Relaxed structures: Ga2AlP2As

One point defect at a time was put into Ga2AlP2As: P vacancy (site 4 of 4); Ga vacancy (site 3 of 4). The perfect cell has 24 atoms. Its lattice was held, and the atoms relaxed.

Ga2AlP2As (P1), relaxed in r2SCAN (VASP):
24
Lattice="-2.2557 3.9112 6.3808 2.2557 3.9112 -6.3808 -10.1511 1.9556 -0.0002" pbc="T T T"
P -4.509 3.912 -4.005
As -7.884 5.865 -3.978
P -1.148 5.867 -3.985
Ga 1.077 1.954 -3.165
Ga -2.27 3.911 -3.243
Ga -5.58 5.868 -3.158
Ga 1.077 5.865 -3.165
P -5.648 1.957 -0.778
P -9.005 3.911 -0.804
As -2.262 3.911 -0.806
P -5.648 5.868 -0.778
P -9.005 7.822 -0.804
Al -3.422 1.956 0.036
Al -6.771 3.912 -0.011
Ga -10.102 5.866 -0.032
Al -3.422 5.867 0.036
Al -6.771 7.823 -0.011
P -6.765 3.912 2.376
As -10.139 5.865 2.403
P -3.403 5.867 2.396
Ga -4.526 3.911 3.138
Ga -7.835 5.868 3.222
As -4.518 3.911 5.575
Ga -12.357 5.866 6.348

Ga2AlP2As (P1), relaxed in PBEsol (VASP):
24
Lattice="-2.2518 3.9062 6.3731 2.2518 3.9062 -6.3731 -10.1364 1.9531 -0.0011" pbc="T T T"
P -4.504 3.906 -3.998
As -7.871 5.858 -3.974
P -1.147 5.86 -3.975
Ga 1.073 1.952 -3.16
Ga -2.269 3.907 -3.243
Ga -5.569 5.859 -3.154
Ga 1.073 5.858 -3.16
P -5.64 1.954 -0.781
P -8.996 3.906 -0.805
As -2.255 3.907 -0.809
P -5.64 5.86 -0.781
P -8.996 7.812 -0.805
Al -3.418 1.953 0.039
Al -6.763 3.907 -0.013
Ga -10.085 5.86 -0.034
Al -3.418 5.86 0.039
Al -6.763 7.813 -0.013
P -6.756 3.906 2.375
As -10.123 5.858 2.399
P -3.399 5.86 2.398
Ga -4.521 3.907 3.13
Ga -7.82 5.859 3.219
As -4.507 3.907 5.564
Ga -12.337 5.86 6.339

Ga2AlP2As (P1), relaxed in LDA (GPAW):
24
Lattice="-2.2434 3.8933 6.3478 2.2434 3.8933 -6.3478 -10.098 1.9467 -0.0009" pbc="T T T"
P -4.489 3.893 -3.989
As -7.841 5.84 -3.958
P -1.14 5.84 -3.968
Ga 1.076 1.947 -3.151
Ga -2.259 3.893 -3.224
Ga 1.076 5.84 -3.151
Ga -5.552 5.84 -3.142
P -5.619 1.947 -0.769
P -8.954 3.893 -0.799
As -2.253 3.893 -0.801
P -5.619 5.841 -0.769
P -8.954 7.786 -0.799
Al -3.405 1.947 0.036
Al -6.735 3.894 -0.012
Ga -10.052 5.839 -0.032
Al -3.405 5.84 0.036
Al -6.735 7.787 -0.012
P -6.732 3.893 2.359
As -10.084 5.84 2.389
P -3.384 5.84 2.38
Ga -4.502 3.893 3.124
Ga -7.796 5.84 3.206
As -4.497 3.893 5.546
Ga -12.296 5.839 6.316

A neutral P vacancy (site 4 of 4) in Ga2AlP2As (P1), 24-atom cell, relaxed in r2SCAN (VASP):
23
Lattice="-2.2557 3.9112 6.3808 2.2557 3.9112 -6.3808 -10.1511 1.9556 -0.0002" pbc="T T T"
P -4.561 3.968 -4.035
As -7.864 5.893 -4.014
P -1.12 5.867 -3.978
Ga -2.292 3.92 -3.3
Ga 1.086 2.003 -3.19
Ga -5.605 5.908 -3.116
Ga -9.051 7.791 -3.048
P -5.664 1.997 -0.787
P -8.965 3.869 -0.827
As -2.361 3.911 -0.842
As -2.077 7.768 -0.784
P -5.736 6.024 -0.745
Al -7.038 7.993 -0.061
Ga -9.747 9.511 -0.086
Al -3.386 1.869 0.033
Ga -0.111 3.636 0.03
Al -6.737 3.994 -0.005
Al -3.457 5.937 0.029
P -6.752 3.934 2.39
As -10.143 5.868 2.424
P -3.407 5.871 2.388
Ga -4.512 3.906 3.16
Ga -7.817 5.899 3.211

A neutral P vacancy (site 4 of 4) in Ga2AlP2As (P1), 24-atom cell, relaxed in PBEsol (VASP):
23
Lattice="-2.2518 3.9062 6.3731 2.2518 3.9062 -6.3731 -10.1364 1.9531 -0.0011" pbc="T T T"
P -4.559 3.966 -4.041
As -7.849 5.891 -4.021
P -1.113 5.858 -3.961
Ga -2.294 3.912 -3.304
Ga 1.083 2.008 -3.187
Ga -5.596 5.897 -3.106
Ga -9.035 7.782 -3.028
P -5.656 1.989 -0.784
P -8.949 3.859 -0.83
As -2.369 3.903 -0.847
As -2.044 7.75 -0.782
P -5.739 6.037 -0.743
Al -7.08 7.993 -0.081
Ga -9.707 9.483 -0.099
Al -3.374 1.851 0.04
Ga -0.114 3.63 0.03
Al -6.718 3.994 -0.005
Al -3.459 5.936 0.029
P -6.743 3.928 2.392
As -10.125 5.863 2.429
P -3.403 5.862 2.389
Ga -4.507 3.899 3.156
Ga -7.796 5.897 3.212

A neutral P vacancy (site 4 of 4) in Ga2AlP2As (P1), 24-atom cell, relaxed in LDA (GPAW):
23
Lattice="-2.2434 3.8933 6.3478 2.2434 3.8933 -6.3478 -10.098 1.9467 -0.0009" pbc="T T T"
P -4.544 3.952 -4.032
P -1.105 5.839 -3.95
As -7.823 5.876 -4.012
Ga -2.285 3.899 -3.284
Ga 1.088 2.003 -3.177
Ga -5.583 5.878 -3.099
Ga -8.996 7.757 -3.005
P -5.633 1.984 -0.772
P -8.913 3.844 -0.82
As -2.364 3.89 -0.839
As -2.045 7.726 -0.772
P -5.715 6.011 -0.734
Al -7.033 7.96 -0.078
Ga -9.681 9.443 -0.104
Al -3.359 1.847 0.039
Ga -0.108 3.64 0.023
Al -6.695 3.979 -0.005
Al -3.444 5.914 0.026
P -6.719 3.914 2.376
As -10.091 5.841 2.418
P -3.388 5.841 2.372
Ga -4.489 3.886 3.151
Ga -7.776 5.876 3.198

A neutral P vacancy (site 4 of 4) in Ga2AlP2As (P1), 24-atom cell, relaxed in r2SCAN-L (VASP):
23
Lattice="-2.261 3.9091 6.3845 2.261 3.9091 -6.3845 -10.158 1.9545 0.0058" pbc="T T T"
P -4.557 3.971 -4.033
As -7.884 5.9 -4.015
Ga -2.28 3.917 -3.314
Ga 1.074 2.01 -3.193
Ga -5.632 5.892 -3.102
Ga -9.06 7.803 -3.023
P -5.661 1.996 -0.777
P -8.961 3.866 -0.822
As -2.364 3.906 -0.848
As -2.071 7.766 -0.787
P -5.739 6.016 -0.729
Ga -9.725 9.49 -0.081
Al -3.386 1.863 0.032
Ga -0.107 3.631 0.034
Al -6.74 3.987 0.006
Al -3.455 5.938 0.02
Al -7.029 7.989 -0.048
P -3.38 1.961 2.396
P -6.777 3.923 2.395
As -10.146 5.876 2.437
P -3.419 5.861 2.376
Ga -4.538 3.901 3.155
Ga -7.811 5.902 3.221

A neutral Ga vacancy (site 3 of 4) in Ga2AlP2As (P1), 24-atom cell, relaxed in r2SCAN (VASP):
23
Lattice="-2.2557 3.9112 6.3808 2.2557 3.9112 -6.3808 -10.1511 1.9556 -0.0002" pbc="T T T"
P -4.482 3.898 -3.955
As -7.878 5.856 -3.97
Ga 1.06 5.867 -3.157
Ga -5.542 5.835 -3.139
As -2.274 3.926 -0.963
P -5.657 1.949 -0.768
P -9.008 3.908 -0.803
P -5.657 5.867 -0.765
P -8.995 7.824 -0.79
Ga -0.001 3.914 -0.086
Al -3.42 1.99 0.033
Al -6.77 3.908 0.002
Al -3.424 5.854 0.031
Al -6.75 7.818 0.049
P -3.387 1.986 2.403
P -6.767 3.9 2.392
As -10.136 5.871 2.377
P -3.412 5.857 2.393
Ga -4.514 3.916 3.149
Ga -7.8 5.878 3.233
Ga -1.222 5.861 3.213
As -4.527 3.92 5.586
Ga -12.364 5.864 6.352

A neutral Ga vacancy (site 3 of 4) in Ga2AlP2As (P1), 24-atom cell, relaxed in PBEsol (VASP):
23
Lattice="-2.2518 3.9062 6.3731 2.2518 3.9062 -6.3731 -10.1364 1.9531 -0.0011" pbc="T T T"
As -7.858 5.846 -3.961
P -4.421 3.889 -3.91
P -1.156 5.851 -3.946
Ga -5.521 5.821 -3.124
Ga 1.051 5.86 -3.146
As -2.272 3.919 -1.12
P -5.645 1.945 -0.765
P -9.001 3.905 -0.806
P -5.637 5.856 -0.755
P -8.978 7.812 -0.781
As -2.271 7.818 -0.789
Ga -0.032 3.909 -0.115
Al -3.399 2.018 0.039
Al -6.763 3.902 0.008
Al -3.398 5.812 0.046
Al -6.727 7.805 0.074
P -6.756 3.894 2.4
As -10.138 5.869 2.354
P -3.446 5.906 2.424
Ga -4.492 3.916 3.141
Ga -7.795 5.871 3.23
Ga -1.24 5.858 3.207
Ga -12.346 5.858 6.341

A neutral Ga vacancy (site 3 of 4) in Ga2AlP2As (P1), 24-atom cell, relaxed in LDA (GPAW):
23
Lattice="-2.2434 3.8933 6.3478 2.2434 3.8933 -6.3478 -10.098 1.9467 -0.0009" pbc="T T T"
P -4.373 3.874 -3.895
As -7.824 5.826 -3.946
P -1.16 5.813 -3.935
Ga -5.5 5.798 -3.115
Ga 1.055 5.839 -3.138
As -2.274 3.905 -1.102
P -5.624 1.939 -0.755
P -8.961 3.893 -0.799
P -8.934 7.785 -0.772
As -2.269 7.792 -0.785
P -5.616 5.836 -0.747
Ga -0.038 3.897 -0.112
Al -3.388 2.006 0.037
Al -6.736 3.889 0.006
Al -3.389 5.797 0.042
Al -6.696 7.779 0.076
As -10.103 5.853 2.345
P -6.733 3.882 2.382
P -3.444 5.905 2.408
Ga -4.476 3.903 3.13
Ga -1.233 5.844 3.19
Ga -7.771 5.855 3.214
Ga -12.305 5.837 6.318

A neutral Ga vacancy (site 3 of 4) in Ga2AlP2As (P1), 24-atom cell, relaxed in r2SCAN-L (VASP):
23
Lattice="-2.261 3.9091 6.3845 2.261 3.9091 -6.3845 -10.158 1.9545 0.0058" pbc="T T T"
As -7.863 5.86 -3.972
P -4.477 3.893 -3.944
Ga 1.053 1.958 -3.176
Ga 1.063 5.863 -3.166
Ga -5.528 5.833 -3.119
As -2.299 3.915 -0.975
P -9.007 3.913 -0.803
P -9.004 7.82 -0.789
P -5.673 1.941 -0.746
P -5.665 5.86 -0.744
Ga -0.017 3.912 -0.103
Al -3.433 1.975 0.033
Al -6.78 3.902 0.021
Al -3.429 5.85 0.032
Al -6.769 7.806 0.063
P -3.393 1.973 2.399
P -6.768 3.902 2.405
As -10.141 5.869 2.375
P -3.406 5.871 2.391
Ga -4.502 3.922 3.136
Ga -7.809 5.875 3.258
As -4.536 3.914 5.581
Ga -12.372 5.872 6.35
